Relaxed structures: Li2TaNbO6

In Li2TaNbO6, every O atom was replaced by S or Se. Each began in the structure of Li2TaNbO6, and the atoms and the lattice relaxed within its symmetry.

Li2TaNbS6 (R3), relaxed in PBE (VASP):
{"group": "R3", "cell": {"a": 6.314, "c": 16.929}, "sites": [["Li", "3a", 0, 0, 0.2943], ["Li", "3a", 0, 0, 0.7973], ["Nb", "3a", 0, 0, 0.9983], ["S", "9b", 0.0307, 0.6939, 0.5644], ["S", "9b", 0.0335, 0.3374, 0.0652], ["Ta", "3a", 0, 0, 0.4975]]}

Li2TaNbSe6 (R3), relaxed in PBE (VASP):
{"group": "R3", "cell": {"a": 6.635, "c": 17.576}, "sites": [["Li", "3a", 0, 0, 0.2988], ["Li", "3a", 0, 0, 0.8008], ["Nb", "3a", 0, 0, 0.9938], ["Se", "9b", 0, 0.6438, 0.2312], ["Se", "9b", 0.0257, 0.3342, 0.0654], ["Ta", "3a", 0, 0, 0.4932]]}
